Relaxed structures: ScNbO4

The amount of Re in ScNbO4 was varied, by putting it in place of one Nb atom in cells of 48 and 24 atoms. In each cell the atoms and the lattice relaxed.

Re substituting for Nb in ScNbO4 (P2/c), 12.5% Re, spin-polarized, relaxed in HSE06:
{"group": "C2", "cell": {"a": 13.818, "b": 11.333, "c": 9.596, "beta": 132.45}, "sites": [["Nb", "2a", 0, 0.2158, 0], ["Nb", "2b", 0, 0.2168, 0.5], ["Nb", "2b", 0, 0.7153, 0.5], ["Nb", "4c", 0.2473, 0.0357, 0.7442], ["Nb", "4c", 0.2498, 0.0352, 0.2505], ["O", "4c", 0.0738, 0.811, 0.9414], ["O", "4c", 0.0773, 0.3177, 0.4454], ["O", "4c", 0.0776, 0.3167, 0.945], ["O", "4c", 0.0779, 0.8175, 0.4469], ["O", "4c", 0.0907, 0.5732, 0.9857], ["O", "4c", 0.0932, 0.0708, 0.4836], ["O", "4c", 0.0938, 0.0704, 0.9857], ["O", "4c", 0.0938, 0.5717, 0.4848], ["O", "4c", 0.1545, 0.1784, 0.7635], ["O", "4c", 0.1555, 0.6785, 0.7649], ["O", "4c", 0.1563, 0.1794, 0.2641], ["O", "4c", 0.1617, 0.6819, 0.2692], ["O", "4c", 0.1715, 0.4345, 0.3041], ["O", "4c", 0.1728, 0.9345, 0.3058], ["O", "4c", 0.1731, 0.4331, 0.805], ["O", "4c", 0.1743, 0.9344, 0.8075], ["Re", "2a", 0, 0.7072, 0], ["Sc", "4c", 0.0007, 0.4654, 0.7502], ["Sc", "4c", 0.0009, 0.9631, 0.7526], ["Sc", "4c", 0.2496, 0.7841, 0.0011], ["Sc", "4c", 0.2497, 0.7852, 0.4994]]}

Re substituting for Nb in ScNbO4 (P2/c), 12.5% Re, spin-polarized, relaxed in PBEsol:
{"group": "C2", "cell": {"a": 13.808, "b": 11.302, "c": 9.599, "beta": 132.54}, "sites": [["Nb", "2a", 0, 0.2167, 0], ["Nb", "2b", 0, 0.2174, 0.5], ["Nb", "2b", 0, 0.716, 0.5], ["Nb", "4c", 0.2468, 0.0344, 0.7439], ["Nb", "4c", 0.2498, 0.0346, 0.2506], ["O", "4c", 0.0731, 0.8125, 0.9402], ["O", "4c", 0.078, 0.3192, 0.4457], ["O", "4c", 0.0788, 0.3181, 0.9456], ["O", "4c", 0.079, 0.8189, 0.4476], ["O", "4c", 0.0916, 0.574, 0.9858], ["O", "4c", 0.0931, 0.0715, 0.4823], ["O", "4c", 0.0936, 0.071, 0.985], ["O", "4c", 0.0937, 0.5722, 0.4837], ["O", "4c", 0.1548, 0.1777, 0.7643], ["O", "4c", 0.1554, 0.6779, 0.7658], ["O", "4c", 0.1564, 0.1792, 0.265], ["O", "4c", 0.1609, 0.6821, 0.2683], ["O", "4c", 0.1703, 0.4334, 0.3037], ["O", "4c", 0.1722, 0.9332, 0.3057], ["O", "4c", 0.1727, 0.4314, 0.8047], ["O", "4c", 0.1734, 0.9325, 0.8074], ["Re", "2a", 0, 0.7073, 0], ["Sc", "4c", 0.0009, 0.9636, 0.753], ["Sc", "4c", 0.0012, 0.4658, 0.7507], ["Sc", "4c", 0.2491, 0.7832, 0.0011], ["Sc", "4c", 0.2499, 0.7849, 0.4998]]}

Re substituting for Nb in ScNbO4 (P2/c), 12.5% Re, spin-polarized, relaxed in r2SCAN:
{"group": "C2", "cell": {"a": 13.862, "b": 11.352, "c": 9.624, "beta": 132.52}, "sites": [["Nb", "2a", 0, 0.2169, 0], ["Nb", "2b", 0, 0.2177, 0.5], ["Nb", "2b", 0, 0.7162, 0.5], ["Nb", "4c", 0.2471, 0.0346, 0.7439], ["Nb", "4c", 0.2498, 0.0344, 0.2505], ["O", "4c", 0.0738, 0.8119, 0.9414], ["O", "4c", 0.078, 0.3188, 0.446], ["O", "4c", 0.0785, 0.3178, 0.9458], ["O", "4c", 0.0788, 0.8186, 0.4478], ["O", "4c", 0.0911, 0.5736, 0.9856], ["O", "4c", 0.0933, 0.0712, 0.4828], ["O", "4c", 0.0939, 0.0707, 0.9852], ["O", "4c", 0.094, 0.572, 0.4841], ["O", "4c", 0.1545, 0.178, 0.764], ["O", "4c", 0.1552, 0.6781, 0.7655], ["O", "4c", 0.1562, 0.1793, 0.2646], ["O", "4c", 0.1613, 0.6819, 0.2692], ["O", "4c", 0.1705, 0.4337, 0.3033], ["O", "4c", 0.1721, 0.9335, 0.3052], ["O", "4c", 0.1726, 0.432, 0.8044], ["O", "4c", 0.1735, 0.9332, 0.8069], ["Re", "2a", 0, 0.7075, 0], ["Sc", "4c", 0.0009, 0.9636, 0.7528], ["Sc", "4c", 0.001, 0.466, 0.7504], ["Sc", "4c", 0.2494, 0.7833, 0.0011], ["Sc", "4c", 0.2498, 0.7848, 0.4996]]}

Re substituting for Nb in ScNbO4 (P2/c), 12.5% Re, spin-polarized, relaxed in HISS:
{"group": "C2", "cell": {"a": 13.778, "b": 11.274, "c": 9.57, "beta": 132.36}, "sites": [["Nb", "2a", 0, 0.2153, 0], ["Nb", "2b", 0, 0.2163, 0.5], ["Nb", "2b", 0, 0.715, 0.5], ["Nb", "4c", 0.2476, 0.0361, 0.7445], ["Nb", "4c", 0.2498, 0.0355, 0.2505], ["O", "4c", 0.074, 0.8112, 0.942], ["O", "4c", 0.0771, 0.3178, 0.4453], ["O", "4c", 0.0772, 0.3168, 0.9447], ["O", "4c", 0.0775, 0.8176, 0.4466], ["O", "4c", 0.0904, 0.5732, 0.9859], ["O", "4c", 0.0933, 0.071, 0.4841], ["O", "4c", 0.0939, 0.0707, 0.9861], ["O", "4c", 0.0941, 0.572, 0.4853], ["O", "4c", 0.1544, 0.178, 0.7633], ["O", "4c", 0.1553, 0.6782, 0.7646], ["O", "4c", 0.1561, 0.1792, 0.2638], ["O", "4c", 0.1616, 0.6816, 0.269], ["O", "4c", 0.1719, 0.4343, 0.3043], ["O", "4c", 0.173, 0.9344, 0.3059], ["O", "4c", 0.1733, 0.433, 0.805], ["O", "4c", 0.1746, 0.9343, 0.8077], ["Re", "2a", 0, 0.7075, 0], ["Sc", "4c", 0.0006, 0.465, 0.7501], ["Sc", "4c", 0.0008, 0.9629, 0.7522], ["Sc", "4c", 0.2497, 0.7857, 0.4995], ["Sc", "4c", 0.2499, 0.7846, 0.0011]]}

Re substituting for Nb in ScNbO4 (P2/c), 25% Re, spin-polarized, relaxed in HSE06:
24
Lattice="-4.6678 0 -5.0735 4.9123 0 -5.1575 4.79 -5.6517 -0.042" pbc="T T T"
Nb 2.564 -3.824 -8.963
Sc 0.214 -0.997 -8.952
O 3.858 -4.951 -8.212
O 3.632 -2.219 -7.998
O 1.519 -3.443 -7.366
O 1.308 -0.642 -7.198
Sc 4.931 -4.656 -6.452
Nb 2.548 -1.795 -6.415
O -0.991 -0.718 -5.631
O 3.787 -0.642 -5.633
O -1.262 -3.418 -5.458
O 3.577 -3.443 -5.465
O 1.463 -2.219 -4.833
O 6.269 -2.177 -4.797
O 6.008 -4.998 -4.678
O 1.238 -4.951 -4.619
Nb 2.531 -3.824 -3.868
Sc 0.092 -1.043 -3.837
O 3.756 -4.998 -3.079
O 3.494 -2.177 -2.961
O 1.445 -3.418 -2.216
O 1.174 -0.718 -2.043
Sc 4.832 -4.656 -1.305
Re 2.426 -1.895 -1.3

Re substituting for Nb in ScNbO4 (P2/c), 25% Re, spin-polarized, relaxed in PBEsol:
24
Lattice="-4.668 0 -5.0609 4.9147 0 -5.1468 4.7913 -5.636 -0.0429" pbc="T T T"
Nb 2.57 -3.825 -8.939
Sc 0.216 -1.004 -8.932
O 3.867 -4.957 -8.186
O 3.644 -2.22 -7.981
O 1.509 -3.423 -7.351
O 1.307 -0.623 -7.191
Sc 4.935 -4.636 -6.436
Nb 2.55 -1.783 -6.401
O -0.987 -0.698 -5.622
O 3.793 -0.623 -5.612
O 3.591 -3.423 -5.452
O -1.253 -3.399 -5.439
O 1.456 -2.22 -4.822
O 6.273 -2.172 -4.796
O 6.004 -5.002 -4.675
O 1.233 -4.957 -4.617
Nb 2.529 -3.825 -3.864
Sc 0.093 -1.049 -3.828
O 3.764 -5.002 -3.067
O 3.495 -2.172 -2.946
O 1.438 -3.399 -2.217
O 1.172 -0.698 -2.034
Sc 4.833 -4.636 -1.306
Re 2.427 -1.886 -1.297

Re substituting for Nb in ScNbO4 (P2/c), 25% Re, spin-polarized, relaxed in r2SCAN:
24
Lattice="-4.6827 0 -5.0859 4.923 0 -5.1655 4.8028 -5.6614 -0.0398" pbc="T T T"
Nb 2.567 -3.841 -8.979
Sc 0.21 -1.005 -8.97
O 3.865 -4.971 -8.22
O 3.646 -2.227 -8.01
O 1.511 -3.444 -7.382
O 1.309 -0.631 -7.219
Sc 4.941 -4.657 -6.463
Nb 2.552 -1.789 -6.427
O -0.998 -0.707 -5.641
O 3.795 -0.631 -5.635
O -1.262 -3.419 -5.467
O 3.593 -3.444 -5.472
O 1.457 -2.227 -4.844
O 6.281 -2.182 -4.806
O 6.019 -5.019 -4.692
O 1.238 -4.971 -4.634
Nb 2.536 -3.841 -3.875
Sc 0.09 -1.052 -3.844
O 3.767 -5.019 -3.077
O 3.505 -2.182 -2.962
O 1.443 -3.419 -2.222
O 1.178 -0.707 -2.048
Sc 4.845 -4.657 -1.305
Re 2.431 -1.892 -1.301

Re substituting for Nb in ScNbO4 (P2/c), 25% Re, spin-polarized, relaxed in HISS:
24
Lattice="-4.6519 0 -5.062 4.902 0 -5.1516 4.7769 -5.6245 -0.0448" pbc="T T T"
Nb 2.565 -3.801 -8.951
Sc 0.219 -0.988 -8.937
O 3.851 -4.929 -8.204
O 3.625 -2.212 -7.986
O 1.523 -3.424 -7.356
O 1.31 -0.64 -7.184
Sc 4.92 -4.637 -6.443
Nb 2.545 -1.791 -6.406
O -0.987 -0.713 -5.618
O 3.779 -0.64 -5.628
O 3.566 -3.424 -5.456
O -1.256 -3.402 -5.45
O 1.464 -2.212 -4.826
O 6.257 -2.17 -4.793
O 5.996 -4.973 -4.672
O 1.239 -4.929 -4.608
Nb 2.525 -3.801 -3.861
Sc 0.094 -1.03 -3.83
O 3.745 -4.973 -3.078
O 3.484 -2.17 -2.957
O 1.444 -3.402 -2.21
O 1.175 -0.713 -2.042
Sc 4.821 -4.637 -1.306
Re 2.42 -1.884 -1.299
